Crystal record: Y4Ni2ZnGa (R-3m)

Y4Ni2ZnGa was modelled from Y4Cu2ZnGa (R-3m) by replacing Cu by Ni.

We optimised the atoms and lattice with plane-wave r2SCAN, keeping the symmetry. For comparison we relaxed it with the hybrid HSE06 and PBEsol.

Computing times, on virtual CPUs of a shared AMD EPYC server
Method | k-points | One run
r2SCAN | 10×10×10 | 1.8 min on 1 CPU
PBEsol | 10×10×10 | 83 s on 1 CPU
r2SCAN+rVV10 | 10×10×10 | 1.8 min on 1 CPU
HSE06 | 8×8×8 | 60 s on 12 CPUs
HSEsol | 8×8×8 | 51 s on 12 CPUs
PBEsol+DMFT (w2dynamics) | 8×8×8 | not given
One run is the wall time to compute the 8-atom cell from scratch, at fixed geometry with those k-points, plus any analysis of its bands, orbitals and charges, which differs between methods. DMFT's k-points and times are for primitive cells, which can have fewer atoms, and one run covers its bands and all the iterations of its loop.

A machine-learned potential finds that this structure, once disturbed, distorts and gains at least 10 meV per atom. The properties listed below are for a state with no moment on Ni. HSE06 tends to make a metal's bands too wide and its moments too large, so a GGA is often nearer to measurement. The density of states is a broadened average over interpolated bands, and can be 20% or more from the value at the Fermi level itself.

Formation energy (eV/atom): r2SCAN gives −0.410, HSE06 gives −0.417, PBEsol gives −0.397
Volume per atom (Å³): r2SCAN gives 20.95, HSE06 gives 21.16, PBEsol gives 20.27
Bulk modulus (GPa): r2SCAN gives 78, PBEsol gives 81
Density of states at E_F (states/eV per atom): r2SCAN gives 0.62, HSE06 gives 0.55, PBEsol gives 0.64
Shear modulus (GPa): r2SCAN gives 34, PBEsol gives 34

It has no band gap in r2SCAN, and the states at the Fermi level are mainly Y d and Ni d. It has none in HSE06 or HSEsol either. Dynamical mean-field theory (PBEsol+DMFT in w2dynamics; U = 8.5 eV and J = 0.93 eV on Ni d) describes the paramagnet at 600 K. Such results depend on U and J. The paramagnet is a Fermi liquid. It has a mass enhancement of 1.2 and no large unscreened d moment.

At 0 K, PBEsol finds no imaginary vibration at the zone centre, though the machine-learned potential PET-OMat-S finds it unstable, with imaginary vibration in a supercell of 64 atoms (down to 36i cm⁻¹).

The crystal is trigonal (R-3m). Its primitive cell in POSCAR format:
Y4Ni2ZnGa
1.0
-2.4539 4.2503 0
2.4539 4.2503 0
-2.4539 -1.4168 -8.035
Ni Zn Ga Y
2 1 1 4
Direct
0.2503 0.4995 0.2492
0.7497 0.5005 0.7508
0 0 0
0.5 0 0.5
0.1243 0.7514 0.627
0.8757 0.2486 0.373
0.3745 0.2509 0.8764
0.6255 0.7491 0.1236